Relaxed structures: ZrSnS2Se2

In ZrSnS2Se2, every Zr atom was replaced by Ge or Hf. Each began in the structure of ZrSnS2Se2, and the atoms and the lattice relaxed within its symmetry.

ZrSnS2Se2 (Cm), relaxed in rVV10:
{"group": "Cm", "cell": {"a": 13.591, "b": 3.768, "c": 6.72, "beta": 117.58}, "sites": [["S", "2a", 0.124, 0.5, 0.9661], ["S", "2a", 0.3787, 0.5, 0.5617], ["Se", "2a", 0.1326, 0, 0.4669], ["Se", "2a", 0.3651, 0, 0.0284], ["Sn", "2a", 0.4899, 0, 0.4786], ["Zr", "2a", 0.0096, 0, 0.9982]]}

ZrSnS2Se2 (Cm), relaxed in HSE06+D3(BJ):
{"group": "Cm", "cell": {"a": 13.195, "b": 3.684, "c": 6.438, "beta": 117.14}, "sites": [["S", "2a", 0.1214, 0.5, 0.9569], ["S", "2a", 0.3786, 0.5, 0.5477], ["Se", "2a", 0.1363, 0, 0.4675], ["Se", "2a", 0.3634, 0, 0.0367], ["Sn", "2a", 0.4996, 0, 0.4974], ["Zr", "2a", 0.0008, 0, 0.9939]]}

GeSnS2Se2 (Cm), relaxed in r2SCAN+D3(BJ):
{"group": "Cm", "cell": {"a": 13.638, "b": 3.631, "c": 6.28, "beta": 117.35}, "sites": [["Ge", "2a", 0.4991, 0.5, 0.9946], ["S", "2a", 0.1143, 0.5, 0.9603], ["S", "2a", 0.3839, 0.5, 0.5668], ["Se", "2a", 0.1291, 0, 0.4451], ["Se", "2a", 0.3728, 0, 0.0285], ["Sn", "2a", 0.0009, 0.5, 0.5047]]}

GeSnS2Se2 (Cm), relaxed in rVV10:
{"group": "Cm", "cell": {"a": 13.412, "b": 3.735, "c": 6.437, "beta": 118.11}, "sites": [["Ge", "2a", 0.498, 0.5, 0.0031], ["S", "2a", 0.1196, 0.5, 0.2712], ["S", "2a", 0.3795, 0.5, 0.2002], ["Se", "2a", 0.1356, 0, 0.8182], ["Se", "2a", 0.3653, 0, 0.71], ["Sn", "2a", 0.002, 0.5, 0.4974]]}

GeSnS2Se2 (Cm), relaxed in HSE06+D3(BJ):
{"group": "Cm", "cell": {"a": 13.214, "b": 3.592, "c": 6.214, "beta": 117.99}, "sites": [["Ge", "2a", 0.499, 0.5, 0.0031], ["S", "2a", 0.1176, 0.5, 0.2703], ["S", "2a", 0.3805, 0.5, 0.1978], ["Se", "2a", 0.133, 0, 0.818], ["Se", "2a", 0.3688, 0, 0.7136], ["Sn", "2a", 0.001, 0.5, 0.4973]]}

HfSnS2Se2 (Cm), relaxed in r2SCAN+D3(BJ):
{"group": "Cm", "cell": {"a": 13.661, "b": 3.71, "c": 6.498, "beta": 116.43}, "sites": [["Hf", "2a", 0.0005, 0, 0.993], ["S", "2a", 0.1157, 0.5, 0.9527], ["S", "2a", 0.3837, 0.5, 0.5565], ["Se", "2a", 0.1306, 0, 0.4585], ["Se", "2a", 0.3697, 0, 0.0413], ["Sn", "2a", 0.4998, 0, 0.4981]]}

HfSnS2Se2 (Cm), relaxed in rVV10:
{"group": "Cm", "cell": {"a": 13.582, "b": 3.765, "c": 6.665, "beta": 117.63}, "sites": [["Hf", "2a", 0.0035, 0, 0.9927], ["S", "2a", 0.1204, 0.5, 0.9625], ["S", "2a", 0.379, 0.5, 0.5593], ["Se", "2a", 0.1346, 0, 0.4611], ["Se", "2a", 0.3658, 0, 0.0324], ["Sn", "2a", 0.4968, 0, 0.4919]]}

HfSnS2Se2 (Cm), relaxed in HSE06+D3(BJ):
{"group": "Cm", "cell": {"a": 13.252, "b": 3.673, "c": 6.419, "beta": 117.15}, "sites": [["Hf", "2a", 0.0004, 0, 0.9934], ["S", "2a", 0.1205, 0.5, 0.9573], ["S", "2a", 0.3792, 0.5, 0.5497], ["Se", "2a", 0.1355, 0, 0.4648], ["Se", "2a", 0.3644, 0, 0.0365], ["Sn", "2a", 0.5, 0, 0.4983]]}

GeSnS2Se2 (Cm), held on the lattice of ZrSnS2Se2, relaxed in r2SCAN+D3(BJ):
{"group": "Cm", "cell": {"a": 13.618, "b": 3.728, "c": 6.535, "beta": 116.52}, "sites": [["Ge", "2a", 0.4986, 0.5, 0.9934], ["S", "2a", 0.1113, 0.5, 0.9512], ["S", "2a", 0.3875, 0.5, 0.5765], ["Se", "2a", 0.1256, 0, 0.4351], ["Se", "2a", 0.3758, 0, 0.0377], ["Sn", "2a", 0.0013, 0.5, 0.5061]]}

GeSnS2Se2 (Cm), held on the lattice of ZrSnS2Se2, relaxed in rVV10:
{"group": "Cm", "cell": {"a": 13.593, "b": 3.767, "c": 6.72, "beta": 117.56}, "sites": [["Ge", "2a", 0.4981, 0.5, 0.9921], ["S", "2a", 0.1159, 0.5, 0.9565], ["S", "2a", 0.3831, 0.5, 0.5696], ["Se", "2a", 0.1315, 0, 0.4436], ["Se", "2a", 0.3696, 0, 0.0312], ["Sn", "2a", 0.0018, 0.5, 0.5071]]}

GeSnS2Se2 (Cm), held on the lattice of ZrSnS2Se2, relaxed in HSE06+D3(BJ):
{"group": "Cm", "cell": {"a": 13.208, "b": 3.683, "c": 6.439, "beta": 117.14}, "sites": [["Ge", "2a", 0.4987, 0.5, 0.9942], ["S", "2a", 0.1144, 0.5, 0.9555], ["S", "2a", 0.3844, 0.5, 0.573], ["Se", "2a", 0.1292, 0, 0.438], ["Se", "2a", 0.3721, 0, 0.0334], ["Sn", "2a", 0.0013, 0.5, 0.5059]]}
